Relaxed structures: Y3O

In Y3O, every Y atom was replaced by La, Gd or Lu. Each began in the structure of Y3O, and the atoms and the lattice relaxed within its symmetry.

Y3O (P6322), relaxed in PBEsol (our DFT code):
{"group": "P6_322", "cell": {"a": 6.099, "c": 5.553}, "sites": [["O", "2c", "1/3", "2/3", 0.25], ["Y", "6g", 0, 0.351, 0]]}

Y3O (P6322), relaxed in optPBE-vdW (VASP):
{"group": "P6_322", "cell": {"a": 6.191, "c": 5.635}, "sites": [["O", "2c", "1/3", "2/3", 0.25], ["Y", "6g", 0, 0.3505, 0]]}

Y3O (P6322), relaxed in HSE06 (our DFT code):
{"group": "P6_322", "cell": {"a": 6.214, "c": 5.634}, "sites": [["O", "2c", "1/3", "2/3", 0.25], ["Y", "6g", 0, 0.3538, 0]]}

La3O (P6322), relaxed in optPBE-vdW (VASP):
{"group": "P6_322", "cell": {"a": 6.585, "c": 5.975}, "sites": [["La", "6g", 0, 0.3531, 0], ["O", "2c", "1/3", "2/3", 0.25]]}

La3O (P6322), relaxed in r2SCAN (our DFT code):
{"group": "P6_322", "cell": {"a": 6.6, "c": 5.924}, "sites": [["La", "6g", 0, 0.3561, 0], ["O", "2c", "1/3", "2/3", 0.25]]}

La3O (P6322), relaxed in HSE06 (our DFT code):
{"group": "P6_322", "cell": {"a": 6.618, "c": 5.929}, "sites": [["La", "6g", 0, 0.3572, 0], ["O", "2c", "1/3", "2/3", 0.25]]}

Gd3O (P6322), spin-polarized, relaxed in optPBE-vdW (VASP):
{"group": "P6_322", "cell": {"a": 6.242, "c": 5.769}, "sites": [["Gd", "6g", 0, 0.3513, 0], ["O", "2c", "1/3", "2/3", 0.25]]}

Gd3O (P6322), spin-polarized, relaxed in r2SCAN (our DFT code):
{"group": "P6_322", "cell": {"a": 6.186, "c": 5.808}, "sites": [["Gd", "6g", 0, 0.3471, 0], ["O", "2c", "1/3", "2/3", 0.25]]}

Gd3O (P6322), spin-polarized, relaxed in HSE06 (our DFT code):
{"group": "P6_322", "cell": {"a": 6.203, "c": 5.834}, "sites": [["Gd", "6g", 0, 0.346, 0], ["O", "2c", "1/3", "2/3", 0.25]]}

Lu3O (P6322), relaxed in optPBE-vdW (VASP):
{"group": "P6_322", "cell": {"a": 5.994, "c": 5.479}, "sites": [["Lu", "6g", 0, 0.3463, 0], ["O", "2c", "1/3", "2/3", 0.25]]}

Lu3O (P6322), relaxed in r2SCAN (our DFT code):
{"group": "P6_322", "cell": {"a": 5.961, "c": 5.451}, "sites": [["Lu", "6g", 0, 0.3483, 0], ["O", "2c", "1/3", "2/3", 0.25]]}

Lu3O (P6322), relaxed in HSE06 (our DFT code):
{"group": "P6_322", "cell": {"a": 6.03, "c": 5.524}, "sites": [["Lu", "6g", 0, 0.3498, 0], ["O", "2c", "1/3", "2/3", 0.25]]}

La3O (P6322), held on the lattice of Y3O, relaxed in PBEsol (our DFT code):
{"group": "P6_322", "cell": {"a": 6.099, "c": 5.553}, "sites": [["La", "6g", 0, 0.3389, 0], ["O", "2c", "1/3", "2/3", 0.25]]}

La3O (P6322), held on the lattice of Y3O, relaxed in optPBE-vdW (VASP):
{"group": "P6_322", "cell": {"a": 6.191, "c": 5.635}, "sites": [["La", "6g", 0, 0.3395, 0], ["O", "2c", "1/3", "2/3", 0.25]]}

La3O (P6322), held on the lattice of Y3O, relaxed in r2SCAN (our DFT code):
{"group": "P6_322", "cell": {"a": 6.194, "c": 5.631}, "sites": [["La", "6g", 0, 0.3416, 0], ["O", "2c", "1/3", "2/3", 0.25]]}

La3O (P6322), held on the lattice of Y3O, relaxed in HSE06 (our DFT code):
{"group": "P6_322", "cell": {"a": 6.213, "c": 5.636}, "sites": [["La", "6g", 0, 0.3456, 0], ["O", "2c", "1/3", "2/3", 0.25]]}
